Relaxed structures: InAlS3

The amount of Cd in InAlS3 was varied, by putting it in place of one In atom in cells of 40 and 20 atoms. In each cell the atoms and the lattice relaxed.

Cd substituting for In in InAlS3 (R-3), 12.5% Cd, spin-polarized, relaxed in PBE (VASP):
{"group": "R3", "cell": {"a": 12.686, "c": 17.321}, "sites": [["Al", "3a", 0, 0, 0.3413], ["Al", "3a", 0, 0, 0.6561], ["Al", "9b", 0.0001, 0.5009, 0.6572], ["Al", "9b", 0.0007, 0.5016, 0.3441], ["Cd", "3a", 0, 0, 0.1338], ["In", "3a", 0, 0, 0.8623], ["In", "9b", 0.0014, 0.5008, 0.1382], ["In", "9b", 0.0028, 0.5004, 0.8618], ["S", "9b", 0.0091, 0.3197, 0.0794], ["S", "9b", 0.0101, 0.8174, 0.0776], ["S", "9b", 0.0115, 0.8559, 0.7453], ["S", "9b", 0.0219, 0.677, 0.5871], ["S", "9b", 0.0222, 0.1769, 0.5886], ["S", "9b", 0.1542, 0.4772, 0.5886], ["S", "9b", 0.1591, 0.0152, 0.2556], ["S", "9b", 0.1753, 0.153, 0.4121]]}

Cd substituting for In in InAlS3 (R-3), 25% Cd, relaxed in PBE (VASP) (doubtful):
20
Lattice="-6.349 0 0 3.1745 5.4984 0 3.1745 1.8328 -11.543" pbc="T T T"
Al 3.174 5.498 -11.375
S 0.841 1.922 -10.21
S -1.93 3.809 -10.21
S 1.089 5.266 -10.21
In -3.174 1.833 -9.152
Cd 0 3.666 -8.087
S -1.283 1.66 -7.122
S 2.378 3.558 -7.122
S -1.096 5.779 -7.122
Al 3.174 5.498 -5.968
Al -3.174 1.833 -5.617
S 1.073 1.588 -4.402
S -2.336 3.775 -4.402
S 1.263 5.633 -4.402
In 0 3.666 -3.388
In 3.174 5.498 -2.388
S -1.087 2.08 -1.37
S 1.917 3.517 -1.37
S -0.83 5.4 -1.37
Al -3.174 1.833 -0.143
